Trigonal SbGa4As5 from first principles

SbGa4As5 was modelled from InGa4As5 (R3m; itself made from GaAs by substitution) by replacing In by Sb.

Method
r2SCAN: meta-GGA DFT (our DFT code), gave the structure
PBEsol: plane-wave DFT (our DFT code), relaxed for itself
PET-OMat-S: machine-learned potential, relaxed for itself

Computing times, on virtual CPUs of a shared Intel Xeon server
Method | k-points | One run
r2SCAN (our DFT code) | 9×9×9 | 2.3 min on 4 CPUs
PBEsol (our DFT code) | 9×9×9 | 4.7 min on 1 CPU
r2SCAN+SOC (our DFT code) | 9×9×9 | 4.5 min on 4 CPUs
HSE06 (VASP) | 5×5×5 | not given
PET-OMat-S | n/a | under 1 s on 1 CPU
One run is the wall time to compute the 10-atom cell from scratch, at fixed geometry with those k-points, plus any analysis of its bands, orbitals and charges, which differs between methods.

A machine-learned potential finds that this structure, once disturbed, distorts and gains at least 49 meV per atom. The density of states is a broadened average over interpolated bands, and can be 20% or more from the value at the Fermi level itself.

Structure
The crystal is trigonal (R3m). Its primitive cell in JSON:
{"lattice_angstrom": [[-2.0038, 3.4706, 0.0], [2.0038, 3.4706, 0.0], [-2.0038, -1.1569, -17.8388]], "species": ["Ga", "Ga", "Ga", "Ga", "As", "As", "As", "As", "As", "Sb"], "fractional": [[0.0075, 0.9849, 0.9774], [0.1917, 0.6167, 0.425], [0.7969, 0.4062, 0.6093], [0.4022, 0.1957, 0.7935], [0.9605, 0.0789, 0.1184], [0.5401, 0.9198, 0.3797], [0.145, 0.71, 0.565], [0.7504, 0.4993, 0.7489], [0.3555, 0.2889, 0.9334], [0.6002, 0.7996, 0.1995]]}

Properties
Property | Method and value
Formation energy (eV/atom) | r2SCAN gives −0.241, PBEsol gives −0.128, PET-OMat-S gives −0.166
Volume per atom (Å³) | r2SCAN gives 24.81, PBEsol gives 24.51, PET-OMat-S gives 25.86
Density of states at E_F (states/eV per atom) | r2SCAN gives 0.34, PBEsol gives 0.36
Highest phonon at Γ (cm⁻¹) | r2SCAN gives 266, PBEsol gives 262, PET-OMat-S gives 252

It has no band gap in r2SCAN.

Stability
At 0 K, r2SCAN finds a vibration that is very soft or unstable.